Relaxed structures: GaAs

One point defect at a time was put into GaAs: Ga vacancy; Ga interstitial. The perfect cell has 54 atoms. Its lattice was held, and the atoms relaxed.

A neutral Ga vacancy in GaAs (F-43m), 54-atom cell, spin-polarized, relaxed in PBEsol (GPAW):
{"group": "F-43m", "cell": {"a": 17.07}, "sites": [["As", "4d", 0.25, 0.25, 0.75], ["As", "16e", 0.0745, 0.0745, 0.0745], ["As", "16e", 0.0833, 0.0833, 0.4167], ["As", "24g", 0.0832, 0.25, 0.25], ["As", "48h", 0.0833, 0.0833, 0.7508], ["Ga", "16e", 0.1666, 0.1666, 0.6666], ["Ga", "16e", 0.1668, 0.1668, 0.3332], ["Ga", "24f", 0, 0, 0.3327], ["Ga", "48h", 0.0021, 0.1637, 0.1637]]}

A neutral Ga interstitial in GaAs (F-43m), 54-atom cell, relaxed in PBEsol (GPAW):
{"group": "F-43m", "cell": {"a": 17.07}, "sites": [["As", "4b", 0, 0, 0.5], ["As", "16e", 0.1669, 0.1669, 0.8331], ["As", "16e", 0.1701, 0.1701, 0.1701], ["As", "24f", 0, 0, 0.1688], ["As", "48h", 0.0002, 0.1664, 0.6664], ["Ga", "4a", 0, 0, 0], ["Ga", "4d", 0.25, 0.25, 0.75], ["Ga", "16e", 0.0832, 0.0832, 0.4168], ["Ga", "16e", 0.0887, 0.0887, 0.0887], ["Ga", "24g", 0.0814, 0.25, 0.25], ["Ga", "48h", 0.0841, 0.0841, 0.7494]]}
